Monoclinic Zn2Si2P3Bi from first principles

Zn2Si2P3Bi was modelled from Zn2Si2P3As (C2) by replacing As by Bi.

Our DFT code relaxed the cell in HSE06, with our DFT code's soft PAW datasets, plane waves to 420 eV, Gaussian smearing of 0.02 eV. That geometry also served for r2SCAN+D3(BJ)+SOC (our DFT code). A copy was also relaxed with r2SCAN (our DFT code).

Computing times, on virtual CPUs of a shared Intel Xeon server
Method | k-points | One run
HSE06 (our DFT code) | 5×5×5 | 4.9 min on 2 CPUs
HSE06 (VASP) | 3×3×3 | not given
r2SCAN (our DFT code) | 5×5×5 | 3 min on 1 CPU
r2SCAN+D3(BJ)+SOC (our DFT code) | 5×5×5 | 8 min on 1 CPU
TASK (GPAW) | 5×5×5 | not given
M05 (VASP) | 3×3×3 | not given
One run is the wall time to compute the 8-atom cell from scratch, at fixed geometry with those k-points, plus any analysis of its bands, orbitals and charges, which differs between methods. Semilocal runs correct the energies, forces and stresses of HSE06 (VASP) for a coarse k-mesh, and a single run's time leaves them out.

The formation energy's elemental references include orthorhombic P.

The crystal is monoclinic (C2). Its primitive cell in extended XYZ format, in Å:
8
Lattice="6.0728 -2.7873 0.001 6.0728 2.7873 0.001 -2.5287 0 5.0641" pbc="T T T"
Si 6.659 0.164 2.021
Si 2.958 0.164 3.045
P 4.808 1.368 2.533
P 2.334 -1.3 1.384
P 7.283 -1.3 3.682
Zn -0.48 -0.101 4.341
Zn 10.097 -0.101 0.725
Bi 6.073 -1.355 0.001

Property | HSE06 | r2SCAN | r2SCAN+D3(BJ)+SOC
Band gap (eV) | 1.36 | 0.93 | 0.86
Formation energy (eV/atom) | −0.179 | −0.180 | n/a
Volume per atom (Å³) | 21.43 | 21.29 | n/a
Harmonic-mean hole mass (m_e) | 0.22 | 0.22 | 0.22

In HSE06 the gap is direct; the valence edge is mainly P p and Bi p. M05 typically makes a semiconductor's gap 0.8 eV too wide. The hybrid M05 in the program VASP disagrees on the band gap, giving 2.07 eV.

At 0 K, PBEsol in our DFT code finds no imaginary vibration at the zone centre.